Relaxed structures: MnVO4

The outermost plane of O on both faces of a (100) film of MnVO4 was replaced by S or Se. The film has 18 atoms in its cell. They relaxed, at the in-plane lattice that an earlier step gave it.

A (100) film of MnVO4, about 10 Å thick ({110} on the underlying tetragonal axes), spin-polarized, relaxed in PBE (VASP):
18
Lattice="2.8644 0 0 0 6.4378 0 0 0 21.8689" pbc="T T F"
O 1.432 3.219 6.511
O 0 1.223 7.521
O 0 5.215 7.521
Mn 0 3.219 7.629
V 1.432 0 7.863
O 1.432 3.219 9.027
O 1.432 0 9.587
Mn 0 0 10.934
O 0 1.94 10.934
V 1.432 3.219 10.934
O 0 4.498 10.934
O 1.432 0 12.282
O 1.432 3.219 12.842
V 1.432 0 14.006
Mn 0 3.219 14.24
O 0 1.223 14.348
O 0 5.215 14.348
O 1.432 3.219 15.358

A (100) film of MnVO4, about 10 Å thick ({110} on the underlying tetragonal axes), with S for the outermost O, spin-polarized, relaxed in PBE (VASP):
18
Lattice="2.8644 0 0 0 6.4378 0 0 0 21.8352" pbc="T T F"
S 1.432 3.219 5.871
O 0 1.226 7.528
O 0 5.212 7.528
Mn 0 3.219 7.62
V 1.432 0 7.864
O 1.432 3.219 8.974
O 1.432 0 9.585
Mn 0 0 10.918
O 0 1.95 10.918
V 1.432 3.219 10.918
O 0 4.488 10.918
O 1.432 0 12.25
O 1.432 3.219 12.861
V 1.432 0 13.972
Mn 0 3.219 14.215
O 0 1.226 14.307
O 0 5.212 14.307
S 1.432 3.219 15.964

A (100) film of MnVO4, about 10 Å thick ({110} on the underlying tetragonal axes), with Se for the outermost O, spin-polarized, relaxed in PBE (VASP):
18
Lattice="2.8644 0 0 0 6.4378 0 0 0 21.8352" pbc="T T F"
Se 1.432 3.219 5.62
O 0 1.229 7.505
O 0 5.209 7.505
Mn 0 3.219 7.635
V 1.432 0 7.856
O 1.432 3.219 8.945
O 1.432 0 9.578
Mn 0 0 10.918
O 0 1.952 10.918
V 1.432 3.219 10.918
O 0 4.486 10.918
O 1.432 0 12.257
O 1.432 3.219 12.89
V 1.432 0 13.979
Mn 0 3.219 14.2
O 0 1.229 14.33
O 0 5.209 14.33
Se 1.432 3.219 16.215
